SrAgGa6 (P4/mmm)

This crystal was built from SrAgAl6 (P4/mmm) by replacing Al by Ga.

Method
Structure relaxed by r2SCAN in our DFT code. Relaxed separately: PBEsol (our DFT code), the machine-learned potential PET-OMAD-S and the hybrid HSE12s (our DFT code).

Computing times, on virtual CPUs of a shared AMD EPYC server
Method | k-points | One run
r2SCAN (our DFT code) | 8×8×5 | 52 s on 1 CPU
r2SCAN (VASP) | 8×8×5 | not given
PBEsol (our DFT code) | 8×8×5 | 36 s on 1 CPU
r2SCAN+SOC (our DFT code) | 8×8×5 | 52 s on 2 CPUs
rMS-RPBEl (VASP) | 8×8×5 | not given
HSE06 (our DFT code) | 7×7×4 | 34 s on 6 CPUs
HSE12s (our DFT code) | 7×7×4 | 59 s on 6 CPUs
PET-OMAD-S | n/a | under 1 s on 1 CPU
One run is the wall time to compute the 8-atom cell from scratch, at fixed geometry with those k-points, plus any analysis of its bands, orbitals and charges, which differs between methods.

HSE12s tends to make a metal's bands too wide and its moments too large, so a GGA is often nearer to measurement. HSE12s is a refit of the screened hybrid HSE06, with more exact exchange of half the range. The density of states is a broadened average over interpolated bands, and can be 20% or more from the value at the Fermi level itself.

Structure
data_SrAgGa6
_symmetry_space_group_name_H-M 'P4/mmm'
_symmetry_Int_Tables_number 123
_cell_length_a 4.539
_cell_length_b 4.539
_cell_length_c 7.863
_cell_angle_alpha 90
_cell_angle_beta 90
_cell_angle_gamma 90
loop_
_atom_site_label
_atom_site_fract_x
_atom_site_fract_y
_atom_site_fract_z
Ga1 0.5 0.5 0.1582
Ga2 0 0.5 0.3268
Sr1 0 0 0
Ag1 0 0 0.5

Stability
At 0 K, PBEsol finds a vibration that is very soft or unstable.

Properties
Property | Method and value
Formation energy (eV/atom) | r2SCAN gives −0.294, PBEsol gives −0.295, PET-OMAD-S gives −0.278
Volume per atom (Å³) | r2SCAN gives 20.25, PBEsol gives 19.88, PET-OMAD-S gives 19.94, HSE12s gives 20.72
Bulk modulus (GPa) | PBEsol gives 63, PET-OMAD-S gives 57
Density of states within 0.4 eV of E_F (states/eV per atom) | r2SCAN gives 0.26, PBEsol gives 0.28, HSE12s gives 0.24

It has no band gap in r2SCAN. It has none in HSE06 or HSE12s either.